Relaxed structures: Al3PAsSb

One point defect at a time was put into Al3PAsSb: As vacancy; Sb vacancy; Al-on-Sb antisite. The perfect cell has 24 atoms. Its lattice was held, and the atoms relaxed.

A neutral As vacancy in Al3PAsSb (P3m1), 24-atom cell, spin-polarized, relaxed in r2SCAN (VASP):
{"group": "P3m1", "cell": {"a": 8.159, "c": 10.038}, "sites": [["Al", "1a", 0, 0, 0.0288], ["Al", "1b", "1/3", "2/3", 0.6801], ["Al", "1c", "2/3", "1/3", 0.3233], ["Al", "3d", 0.1629, 0.3259, 0.3079], ["Al", "3d", 0.3269, 0.1634, 0.6928], ["Al", "3d", 0.5008, 0.0015, 0.9927], ["As", "3d", 0.501, 0.002, 0.2383], ["P", "1b", "1/3", "2/3", 0.9199], ["P", "3d", 0.3269, 0.1634, 0.9309], ["Sb", "1c", "2/3", "1/3", 0.5934], ["Sb", "3d", 0.1645, 0.329, 0.5757]]}

A neutral As vacancy in Al3PAsSb (P3m1), 24-atom cell, spin-polarized, relaxed in PBEsol (Quantum ESPRESSO):
{"group": "P3m1", "cell": {"a": 8.143, "c": 10.014}, "sites": [["Al", "1a", 0, 0, 0.3208], ["Al", "1b", "1/3", "2/3", 0.0457], ["Al", "1c", "2/3", "1/3", 0.6801], ["Al", "3d", 0.0218, 0.5109, 0.2983], ["Al", "3d", 0.1717, 0.3435, 0.6966], ["Al", "3d", 0.3306, 0.1653, 0.9933], ["As", "3d", 0.333, 0.1665, 0.2394], ["P", "1c", "2/3", "1/3", 0.9201], ["P", "3d", 0.1717, 0.3433, 0.9348], ["Sb", "1a", 0, 0, 0.5947], ["Sb", "3d", 0.0052, 0.5026, 0.5704]]}

A neutral Sb vacancy in Al3PAsSb (P3m1), 24-atom cell, spin-polarized, relaxed in r2SCAN (VASP):
{"group": "P3m1", "cell": {"a": 8.159, "c": 10.038}, "sites": [["Al", "1a", 0, 0, 0.2804], ["Al", "1b", "1/3", "2/3", 0.9841], ["Al", "1c", "2/3", "1/3", 0.6833], ["Al", "3d", 0.0079, 0.5039, 0.3291], ["Al", "3d", 0.1354, 0.2709, 0.684], ["Al", "3d", 0.3329, 0.1665, 0.9951], ["As", "1b", "1/3", "2/3", 0.2344], ["As", "3d", 0.3396, 0.1698, 0.2455], ["P", "1c", "2/3", "1/3", 0.9247], ["P", "3d", 0.1639, 0.3279, 0.9223], ["Sb", "3d", 0.0111, 0.5055, 0.594]]}

A neutral Sb vacancy in Al3PAsSb (P3m1), 24-atom cell, spin-polarized, relaxed in PBEsol (Quantum ESPRESSO):
{"group": "P3m1", "cell": {"a": 8.143, "c": 10.014}, "sites": [["Al", "1a", 0, 0, 0.2816], ["Al", "1b", "1/3", "2/3", 0.9815], ["Al", "1c", "2/3", "1/3", 0.6816], ["Al", "3d", 0.0089, 0.5045, 0.3302], ["Al", "3d", 0.1329, 0.2657, 0.6832], ["Al", "3d", 0.3331, 0.1665, 0.9952], ["As", "1b", "1/3", "2/3", 0.2326], ["As", "3d", 0.3409, 0.1704, 0.2462], ["P", "1c", "2/3", "1/3", 0.924], ["P", "3d", 0.1637, 0.3273, 0.9216], ["Sb", "3d", 0.0137, 0.5069, 0.5954]]}

A neutral Al-on-Sb antisite in Al3PAsSb (P3m1), 24-atom cell, relaxed in r2SCAN (VASP):
{"group": "P3m1", "cell": {"a": 8.159, "c": 10.038}, "sites": [["Al", "1a", 0, 0, 0.3178], ["Al", "1a", 0, 0, 0.5676], ["Al", "1b", "1/3", "2/3", 0.9972], ["Al", "1c", "2/3", "1/3", 0.6865], ["Al", "3d", 0.1599, 0.3198, 0.695], ["Al", "3d", 0.3356, 0.1678, 0.9947], ["Al", "3d", 0.5006, 0.0013, 0.3164], ["As", "1b", "1/3", "2/3", 0.2416], ["As", "3d", 0.3345, 0.1672, 0.2381], ["P", "1c", "2/3", "1/3", 0.9214], ["P", "3d", 0.1671, 0.3342, 0.9288], ["Sb", "3d", 0.003, 0.5015, 0.583]]}

A neutral Al-on-Sb antisite in Al3PAsSb (P3m1), 24-atom cell, relaxed in PBEsol (Quantum ESPRESSO):
{"group": "P3m1", "cell": {"a": 8.143, "c": 10.014}, "sites": [["Al", "1a", 0, 0, 0.3154], ["Al", "1a", 0, 0, 0.5654], ["Al", "1b", "1/3", "2/3", 0.9968], ["Al", "1c", "2/3", "1/3", 0.6846], ["Al", "3d", 0.1586, 0.3173, 0.6956], ["Al", "3d", 0.3363, 0.1681, 0.9942], ["Al", "3d", 0.5004, 0.0008, 0.3174], ["As", "1b", "1/3", "2/3", 0.2416], ["As", "3d", 0.3351, 0.1676, 0.2382], ["P", "1c", "2/3", "1/3", 0.9203], ["P", "3d", 0.167, 0.334, 0.9299], ["Sb", "3d", 0.0048, 0.5024, 0.5834]]}
